Relaxed structures: AlAs

In AlAs, every Al atom was replaced by B or Ga. Each began in the structure of AlAs, and the atoms and the lattice relaxed within its symmetry.

GaAs (F-43m), held on the lattice of AlAs, relaxed in PBE (VASP):
{"group": "F-43m", "cell": {"a": 5.733}, "sites": [["As", "4d", 0.25, 0.25, 0.75], ["Ga", "4a", 0, 0, 0]]}
